Relaxed structures: AuBi

Films of AuBi were cut with (001) or (010) faces. Each has the bulk's composition, and bare surfaces. The in-plane lattice was held at the bulk's, and all atoms relaxed.

AuBi (Fddd), relaxed in r2SCAN:
{"group": "Fddd", "origin": 2, "cell": {"a": 7.359, "b": 9.162, "c": 11.772}, "sites": [["Au", "16e", 0.0728, 0.375, 0.875], ["Bi", "16f", 0.125, 0.3374, 0.125]]}

AuBi (Fddd), relaxed in PBEsol:
{"group": "Fddd", "origin": 2, "cell": {"a": 7.299, "b": 9.08, "c": 11.646}, "sites": [["Au", "16e", 0.0693, 0.375, 0.875], ["Bi", "16f", 0.125, 0.3345, 0.125]]}

The (001) surface of AuBi (Fddd), 11.6 Å film, relaxed in r2SCAN:
16
Lattice="5.876 -0.0029 0 -1.2655 5.7381 0 0 0 21.7347" pbc="T T F"
Au 3.721 1.17 6.441
Au 0.89 4.566 6.441
Bi 0.797 1.649 6.48
Bi 3.813 4.086 6.48
Au 0.979 1.21 9.273
Au 3.631 4.525 9.273
Bi 3.887 1.597 9.548
Bi 0.723 4.139 9.548
Bi 1.356 1.269 12.187
Bi 3.255 4.466 12.187
Au 4.264 1.656 12.462
Au 0.346 4.079 12.462
Bi 4.446 1.217 15.254
Au 1.522 1.696 15.294
Au 3.088 4.039 15.294
Bi 0.164 4.519 15.254

The (001) surface of AuBi (Fddd), 11.6 Å film, relaxed in PBEsol:
16
Lattice="5.8248 -0.0004 0 -1.252 5.6887 0 0 0 21.7347" pbc="T T F"
Au 3.699 1.149 6.52
Bi 0.788 1.636 6.514
Bi 3.785 4.053 6.514
Au 0.873 4.54 6.52
Au 0.947 1.139 9.282
Au 3.626 4.55 9.282
Bi 3.823 1.628 9.544
Bi 0.75 4.061 9.544
Bi 1.376 1.216 12.191
Bi 3.196 4.472 12.191
Au 4.252 1.705 12.453
Au 0.321 3.983 12.453
Bi 4.411 1.208 15.221
Au 1.499 1.695 15.215
Au 3.073 3.993 15.215
Bi 0.162 4.48 15.221

The (010) surface of AuBi (Fddd), 9.1 Å film, relaxed in r2SCAN:
16
Lattice="6.9411 -0.0079 0 -3.0333 6.2432 0 0 0 20.544" pbc="T T F"
Bi 3.471 -0.004 6.67
Au 0.743 1.176 6.907
Au 3.165 5.06 6.907
Bi -1.517 3.122 7.236
Bi 1.954 3.118 8.663
Au 4.23 1.217 9.12
Au -0.322 5.018 9.12
Bi 0 0 9.695
Bi -1.517 3.122 10.849
Au 1.195 1.897 11.424
Au 2.713 4.338 11.424
Bi 3.471 -0.004 11.881
Bi 0 0 13.308
Au 4.681 1.938 13.637
Au -0.774 4.297 13.637
Bi 1.954 3.118 13.874

The (010) surface of AuBi (Fddd), 9.1 Å film, relaxed in PBEsol:
16
Lattice="6.8721 -0.0002 0 -2.9963 6.1845 0 0 0 20.544" pbc="T T F"
Bi 3.436 0 6.697
Au 0.735 1.153 6.921
Au 3.141 5.031 6.921
Bi -1.498 3.092 7.286
Bi 1.938 3.092 8.649
Au 4.177 1.199 9.157
Au -0.301 4.985 9.157
Bi 0 0 9.663
Bi -1.498 3.092 10.881
Au 1.197 1.893 11.387
Au 2.679 4.292 11.387
Bi 3.436 0 11.895
Bi 0 0 13.258
Au 4.639 1.939 13.623
Au -0.764 4.246 13.623
Bi 1.938 3.092 13.847
